Computed properties of TaRuO4 (Pmn21)

TaRuO4 was modelled from TaNbO4 (Pmn21; itself made from NbO2 by substitution) by replacing Nb by Ru.

How was it computed?
PBEsol: plane-wave DFT, gave the structure
SevenNet-0: machine-learned potential, relaxed for itself
r2SCAN: meta-GGA DFT, at the PBEsol geometry

Computing times, on virtual CPUs of a shared Intel Xeon (Granite Rapids) server
Method | k-points | One run
PBEsol | 11×3×6 | 2.1 min on 1 CPU
r2SCAN | 11×3×6 | 72 s on 1 CPU
HSEsol | 6×2×4 | 6.8 min on 1 CPU
SevenNet-0 | n/a | under 1 s on 1 CPU
One run is the wall time to compute the 12-atom cell from scratch, at fixed geometry with those k-points, plus any analysis of its bands, orbitals and charges, which differs between methods.

The density of states is a broadened average over interpolated bands, and can be 20% or more from the value at the Fermi level itself.

What does the calculation predict?
Property | Method and value
Formation energy (eV/atom) | PBEsol gives −1.987
Volume per atom (Å³) | PBEsol gives 11.14, SevenNet-0 gives 11.54
Bulk modulus (GPa) | SevenNet-0 gives 207
Density of states within 0.4 eV of E_F (states/eV per atom) | PBEsol gives 0.41, r2SCAN gives 0.36

It has no band gap in PBEsol, and the states at the Fermi level are mainly Ru d, O p and Ta d.

What is known of its stability?
At 0 K, SevenNet-0 finds no imaginary vibration in a supercell of 48 atoms.

Where are the atoms?
The crystal is orthorhombic (Pmn21). Its primitive cell in extended XYZ format, in Å:
12
Lattice="3.078 0 0 0 9.3807 0 0 0 4.6299" pbc="T T T"
O 0 9.157 1.417
O 1.539 0.224 3.732
O 0 7.318 3.263
O 1.539 6.757 0.933
O 0 4.424 1.405
O 1.539 4.956 3.72
O 0 2.624 3.248
O 1.539 2.063 0.948
Ru 1.539 8.352 2.3
Ru 0 1.029 4.615
Ta 0 5.989 4.573
Ta 1.539 3.392 2.258